Relaxed structures: Y6FeIn2

One point defect at a time was put into Y6FeIn2: Y vacancy (14-fold site); In-on-Y antisite (14-fold site); In vacancy. The perfect cell has 27 atoms. Its lattice was held, and the atoms relaxed.

Y6FeIn2 (P-62m), spin-polarized, relaxed in PBEsol:
{"group": "P-62m", "cell": {"a": 8.481, "c": 3.779}, "sites": [["Fe", "1b", 0, 0, 0.5], ["In", "2c", "1/3", "2/3", 0], ["Y", "3f", 0, 0.7654, 0], ["Y", "3g", 0, 0.3945, 0.5]]}

A neutral Y vacancy (14-fold site) in Y6FeIn2 (P-62m), 27-atom cell, spin-polarized, relaxed in PBEsol:
26
Lattice="4.2406 -7.345 -3.7793 -8.4812 0 -3.7793 4.2406 7.345 -3.7793" pbc="T T T"
Y -1.911 0 -9.629
Y -1.57 -2.853 -7.63
Fe 0.061 0 -7.63
Y -1.57 2.853 -7.63
Y 3.239 0 -7.528
Y -3.185 -5.674 -5.824
In 4.263 -2.55 -5.788
Y -1.876 0 -5.781
In 4.263 2.55 -5.788
Y -3.185 5.674 -5.824
In -4.215 -2.483 -5.745
In -4.215 2.483 -5.745
Y 1.024 -1.675 -5.49
Y 1.024 1.675 -5.49
In -0.18 -4.672 -5.342
In -0.18 4.672 -5.342
Y 2.614 -4.53 -3.911
Y 3.739 0 -3.885
Y 2.614 4.53 -3.911
Y -1.847 -2.68 -3.545
Y -1.847 2.68 -3.545
Y -4.265 0 -3.393
Fe -0.789 0 -3.236
Y 1.137 -1.686 -1.895
Y 1.137 1.686 -1.895
Fe -0.771 0 -0.855

A neutral In-on-Y antisite (14-fold site) in Y6FeIn2 (P-62m), 27-atom cell, spin-polarized, relaxed in PBEsol:
27
Lattice="4.2406 -7.345 -3.7793 -8.4812 0 -3.7793 4.2406 7.345 -3.7793" pbc="T T T"
Y -2.01 0 -9.488
Y 1.023 -1.687 -9.379
Y 1.023 1.687 -9.379
Y -1.708 -2.859 -7.57
Fe -0.333 0 -7.568
Y 3.652 0 -7.635
Y -1.708 2.859 -7.57
In 4.202 -2.5 -5.727
Y 1.025 -1.683 -5.75
Y 1.025 1.683 -5.75
In 4.202 2.5 -5.727
In -0.048 -4.776 -5.635
In -4.272 -2.496 -5.647
Y -2.043 0 -5.638
In -4.272 2.496 -5.647
In -0.048 4.776 -5.635
Y 2.587 -4.507 -3.815
Fe -8.389 0 -3.776
Fe 0.071 0 -3.776
Y 3.336 0 -3.79
Y 2.587 4.507 -3.815
Y -1.684 -2.746 -3.724
Y -5.102 0 -3.709
Y -1.684 2.746 -3.724
Y 1.016 -1.693 -1.878
In -1.944 0 -1.871
Y 1.016 1.693 -1.878

A neutral In vacancy in Y6FeIn2 (P-62m), 27-atom cell, spin-polarized, relaxed in PBEsol:
{"group": "R3", "cell": {"a": 14.69, "c": 11.338}, "sites": [["Fe", "9b", 0.0196, 0.7116, 0.3358], ["In", "3a", 0, 0, 0.5281], ["In", "3a", 0, 0, 0.7988], ["In", "9b", 0.0094, 0.3382, 0.8319], ["Y", "9b", 0.0676, 0.5905, 0.502], ["Y", "9b", 0.0723, 0.5843, 0.8142], ["Y", "9b", 0.0808, 0.5832, 0.1893], ["Y", "9b", 0.1795, 0.0514, 0.9932], ["Y", "9b", 0.1837, 0.0655, 0.3325], ["Y", "9b", 0.1947, 0.4471, 0.3365]]}
